Relaxed structures: ScTiSi

The outermost plane of Sc on both faces of a (001) film of ScTiSi was replaced by Y, Zr or Gd. The film has 6 atoms in its cell. They relaxed, at the in-plane lattice that an earlier step gave it.

A (001) film of ScTiSi, about 7 Å thick (on the ordered crystal's own axes), relaxed in PBEsol (VASP):
6
Lattice="3.8365 0 0 0 3.8365 0 0 0 17.963" pbc="T T F"
Sc 0 1.918 6.566
Si 1.918 0 7.106
Ti 0 0 8.982
Ti 1.918 1.918 8.982
Si 0 1.918 10.857
Sc 1.918 0 11.397

A (001) film of ScTiSi, about 7 Å thick (on the ordered crystal's own axes), with Y for the outermost Sc, relaxed in PBEsol (VASP):
6
Lattice="3.8365 0 0 0 3.8365 0 0 0 17.8265" pbc="T T F"
Y 0 1.918 6.255
Si 1.918 0 7.098
Ti 0 0 8.913
Ti 1.918 1.918 8.913
Si 0 1.918 10.728
Y 1.918 0 11.571

A (001) film of ScTiSi, about 7 Å thick (on the ordered crystal's own axes), with Y for the outermost Sc, relaxed in r2SCAN (GPAW):
6
Lattice="3.8365 0 0 0 3.8365 0 0 0 17.8265" pbc="T T F"
Y 0 1.918 6.214
Si 1.918 0 7.081
Ti 0 0 8.913
Ti 1.918 1.918 8.913
Si 0 1.918 10.746
Y 1.918 0 11.612

A (001) film of ScTiSi, about 7 Å thick (on the ordered crystal's own axes), with Zr for the outermost Sc, relaxed in PBEsol (VASP):
6
Lattice="3.8365 0 0 0 3.8365 0 0 0 17.8265" pbc="T T F"
Zr 0 1.918 6.597
Si 1.918 0 7.024
Ti 0 0 8.913
Ti 1.918 1.918 8.913
Si 0 1.918 10.802
Zr 1.918 0 11.23

A (001) film of ScTiSi, about 7 Å thick (on the ordered crystal's own axes), with Zr for the outermost Sc, relaxed in r2SCAN (GPAW):
6
Lattice="3.8365 0 0 0 3.8365 0 0 0 17.8265" pbc="T T F"
Zr 0 1.918 6.558
Si 1.918 0 7.005
Ti 0 0 8.913
Ti 1.918 1.918 8.913
Si 0 1.918 10.822
Zr 1.918 0 11.269
